Monoclinic Ge4SSe2Te from first principles

The starting structure is that of GeSe (Pnma), with 1/4 of the Se replaced by S and 1/4 of the Se replaced by Te in one ordered arrangement.

How was it computed?
The geometry is from rev-vdW-DF2 (VASP, 500 eV cutoff) under symmetry constraints. Single-point runs followed with the hybrid HSE06 (PySCF) and r2SCAN (GPAW).

Computing times, on virtual CPUs of a shared server
Method | k-points | One run
rev-vdW-DF2 (VASP) | 6×7×3 | not given
r2SCAN (GPAW) | 6×7×3 | 3.9 min on 2 CPUs
HSE06 (PySCF) | 3×4×1 | not given
One run is the wall time to compute the 8-atom cell from scratch, at fixed geometry with those k-points, plus any analysis of its bands, orbitals and charges, which differs between methods.

The HSE06 k-mesh misses a band edge, which was reached by a step of 0.12 eV along the rev-vdW-DF2 bands. Spin-orbit coupling is left out of the properties listed below, though the crystal holds Te. The formation energy's elemental references include the S8 molecule. In rev-vdW-DF2, the valence edge lies off the points of symmetry and was only roughly located, which at times puts the hole mass 10% or more off.

Where are the atoms?
The crystal is monoclinic (Pm). Its primitive cell in JSON:
{"lattice_angstrom": [[-0.0405, 0.0, -4.4495], [0.0, 3.9199, 0.0], [11.0683, 0.0, 0.0205]], "species": ["S", "Ge", "Ge", "Ge", "Ge", "Se", "Se", "Te"], "fractional": [[0.5026, 0.0, 0.141], [0.1539, 0.5, 0.1109], [0.8919, 0.0, 0.884], [0.5687, 0.0, 0.3575], [0.3783, 0.5, 0.6307], [0.5061, 0.5, 0.8615], [0.9936, 0.0, 0.6552], [0.0046, 0.5, 0.3592]]}

What does the calculation predict?
Property | Method and value
Band gap (eV) | rev-vdW-DF2 gives 0.63, HSE06 gives 1.10, r2SCAN gives 0.74
Formation energy (eV/atom) | rev-vdW-DF2 gives −0.219
Volume per atom (Å³) | rev-vdW-DF2 gives 24.13
Harmonic-mean hole mass (m_e) | rev-vdW-DF2 gives 0.52

In rev-vdW-DF2 the gap is nearly direct; the conduction edge is mainly Ge p.